Relaxed structures: K2H2Co3V2O10

In K2H2Co3V2O10, one O atom in 20 (site 4 of 4) was replaced by N or F. All runs used one cell of 38 atoms, in which the atoms and the lattice relaxed.

K2H2Co3V2O10 (C2/m), spin-polarized, relaxed in PBEsol:
{"group": "C2/m", "cell": {"a": 14.949, "b": 5.805, "c": 5.153, "beta": 104.21}, "sites": [["Co", "2a", 0, 0, 0], ["Co", "4h", 0, 0.2706, 0.5], ["H", "4i", 0.1395, 0, 0.746], ["K", "4i", 0.2335, 0, 0.2924], ["O", "4i", 0.0711, 0, 0.7119], ["O", "4i", 0.0838, 0.5, 0.7379], ["O", "4i", 0.2353, 0.5, 0.1834], ["O", "8j", 0.0794, 0.2567, 0.2216], ["V", "4i", 0.1183, 0.5, 0.0885]]}

N substituting for O (site 4 of 4) in K2H2Co3V2O10 (C2/m), 1 in 20, spin-polarized, relaxed in PBEsol:
38
Lattice="-1.3277 5.7789 4.9584 -1.3203 -5.8111 4.9981 7.4704 -2.9024 0.111" pbc="T T T"
Co 0.038 0.114 0.126
O 0.883 -1.494 1.14
H 5.014 -2.914 1.344
K 3.116 -0.017 1.494
O 5.983 -2.953 1.567
Co -0.576 1.523 2.38
Co 6.794 -4.508 2.626
K 3.064 -2.901 3.569
O 0.087 -0.016 3.586
O 0.275 -2.923 3.668
H 1.065 -0.03 3.744
O 0.259 2.9 3.664
O 5.262 -4.404 4.006
O 5.303 -1.424 3.974
O 5.292 1.405 3.98
O 2.877 -5.805 4.119
O 2.91 -0.019 4.096
V 4.487 -5.824 4.634
V 4.53 -0.014 4.602
Co -1.33 -0.034 5.049
V 0.348 -2.909 5.45
V 0.318 2.891 5.415
O 1.986 -2.923 5.934
O 1.943 2.899 5.899
N -0.439 -4.321 6.128
O -0.409 -1.476 6.137
O -0.419 1.474 6.097
H 3.681 -2.924 6.319
O 4.511 -5.83 6.386
O 4.541 -0.034 6.36
O 4.66 -2.925 6.525
K 1.801 -0.022 6.463
Co -1.975 -1.582 7.435
Co 5.485 -1.354 7.555
K 1.722 -2.967 8.533
O -1.249 -0.022 8.548
H -0.272 -0.015 8.709
O 3.911 -1.46 8.938

N substituting for O (site 4 of 4) in K2H2Co3V2O10 (C2/m), 1 in 20, spin-polarized, relaxed in r2SCAN:
38
Lattice="-1.3596 5.8793 5.0135 -1.3608 -5.9284 5.0704 7.5343 -2.9516 0.0799" pbc="T T T"
O 0.884 -1.531 1.125
H 5.12 -2.953 1.31
O 6.069 -3.001 1.524
K 3.159 -0.03 1.522
Co -0.589 1.52 2.407
Co 6.847 -4.568 2.623
K 3.051 -2.968 3.605
O 0.055 -0.015 3.616
O 0.24 -2.982 3.732
O 0.224 2.918 3.727
H 1.012 -0.015 3.791
O 5.266 -4.524 4.022
O 5.288 -1.414 3.968
O 5.292 1.424 4.007
O 2.909 -5.921 4.197
O 2.93 0.004 4.161
V 4.544 -0.008 4.642
V 4.513 -5.939 4.687
Co 6.17 -2.972 5.129
Co -1.308 -5.802 5.188
V 0.311 -2.96 5.512
V 0.282 2.931 5.474
O 1.899 2.955 5.948
O 1.944 -2.944 5.985
O -0.435 1.508 6.149
N -0.445 -4.397 6.185
O -0.465 -1.549 6.208
O 4.544 -5.959 6.442
H 3.777 -2.978 6.358
O 4.576 -0.058 6.397
O 4.735 -2.996 6.541
K 1.78 -0.05 6.543
Co 5.49 -1.428 7.645
Co 5.48 -4.557 7.653
K 1.661 -3.038 8.615
O -1.32 -0.039 8.682
H -0.364 -0.037 8.853
O 3.872 -1.498 9.046

N substituting for O (site 4 of 4) in K2H2Co3V2O10 (C2/m), 1 in 20, spin-polarized, relaxed in HSE12:
38
Lattice="-1.3711 5.9529 5.0581 -1.3529 -5.96 5.0711 7.5575 -2.9901 0.0715" pbc="T T T"
O 0.959 -1.57 1.155
H 5.191 -3.015 1.301
O 6.131 -3.027 1.507
K 3.168 0.051 1.513
Co -0.617 1.555 2.51
Co 6.869 -4.579 2.601
K 3.059 -2.99 3.62
O 0.175 -3.098 3.684
O 0.063 -0.038 3.652
H 1.009 -0.047 3.828
O 0.209 2.998 3.841
O 5.259 -4.569 4.017
O 5.284 -1.434 4.012
O 5.27 1.369 4.034
O 2.956 -5.976 4.179
O 2.976 -0.039 4.21
V 4.539 -5.978 4.662
V 4.564 -0.039 4.673
Co -1.319 -5.893 5.108
Co -1.347 -0.021 5.094
V 0.284 -2.997 5.542
V 0.287 2.977 5.55
O 1.925 -2.964 5.981
O 1.883 2.94 5.996
N -0.415 -4.342 6.203
O -0.474 -1.55 6.206
O -0.475 1.574 6.241
O 4.555 -5.961 6.381
H 3.807 -2.886 6.417
O 4.616 -0.084 6.435
O 4.757 -2.903 6.619
K 1.764 -0.074 6.566
Co 5.521 -4.563 7.641
Co -2.036 1.624 7.611
K 1.664 -3.045 8.645
O -1.313 0.047 8.664
H -0.366 0.062 8.847
O 3.907 -1.427 9.004

F substituting for O (site 4 of 4) in K2H2Co3V2O10 (C2/m), 1 in 20, spin-polarized, relaxed in PBEsol:
38
Lattice="-1.3449 5.8512 5.0262 -1.3711 -5.825 4.9884 7.4823 -2.9025 0.047" pbc="T T T"
O 0.885 -1.498 1.095
H 5.078 -2.899 1.274
O 6.056 -2.873 1.441
K 3.181 -0.113 1.521
Co 6.794 -4.468 2.515
Co 6.675 -1.332 2.684
K 3.014 -2.974 3.56
O 0.086 0.005 3.555
O 0.255 -2.872 3.711
O 0.254 2.914 3.719
H 1.062 0.052 3.754
O 5.237 -4.413 3.915
O 5.108 -1.414 3.942
O 5.182 1.396 3.883
O 2.863 -5.852 4.131
O 2.773 0.063 4.137
V 4.507 -5.825 4.592
V 4.404 0.025 4.616
Co 6.112 -2.85 4.994
Co 6.082 2.803 4.985
V 0.318 -2.809 5.428
V 0.292 2.932 5.47
O 1.916 -2.782 5.929
O 1.92 2.93 5.978
O -0.469 -1.453 6.083
O -0.489 1.531 6.115
F -0.339 -4.357 6.177
O 4.607 -5.832 6.348
H 3.742 -2.852 6.305
O 4.502 0.04 6.359
O 4.714 -2.879 6.473
K 1.733 0.082 6.53
Co -2.047 -1.556 7.532
Co -2.018 1.607 7.512
K 1.658 -2.845 8.595
O -1.257 0.033 8.591
H -0.286 0.002 8.796
O 3.95 -1.381 8.989

F substituting for O (site 4 of 4) in K2H2Co3V2O10 (C2/m), 1 in 20, spin-polarized, relaxed in r2SCAN (doubtful):
38
Lattice="-1.374 5.9568 5.0964 -1.389 -5.9262 5.0566 7.5408 -2.9611 0.0273" pbc="T T T"
O 0.912 -1.516 1.076
H 5.149 -2.951 1.265
O 6.106 -2.927 1.442
K 3.188 -0.033 1.518
Co 6.849 -4.537 2.547
Co 6.77 -1.39 2.651
K 3.04 -3.001 3.578
O 0.027 0.018 3.638
O 0.22 -2.92 3.696
H 0.986 0.04 3.808
O 0.208 2.963 3.78
O 5.212 1.397 3.931
O 5.235 -4.524 3.974
O 5.182 -1.435 3.996
O 2.911 -5.989 4.181
O 2.843 0.011 4.185
V 4.534 -5.946 4.648
V 4.465 0.007 4.65
Co 6.148 -2.966 5.13
Co 6.119 2.899 5.085
V 0.347 -2.845 5.463
V 0.268 3 5.528
O 1.928 -2.953 6.009
O 1.887 2.996 6.012
O -0.487 -1.466 6.205
O -0.483 1.602 6.207
F -0.399 -4.406 6.277
O 4.625 -5.945 6.393
H 3.764 -2.922 6.373
O 4.539 0.059 6.395
O 4.717 -2.911 6.568
K 1.748 0.094 6.606
Co -2.037 -1.535 7.58
Co -2.062 1.629 7.62
K 1.638 -2.907 8.675
O -1.331 0.021 8.738
H -0.38 0.001 8.938
O 3.94 -1.407 9.104
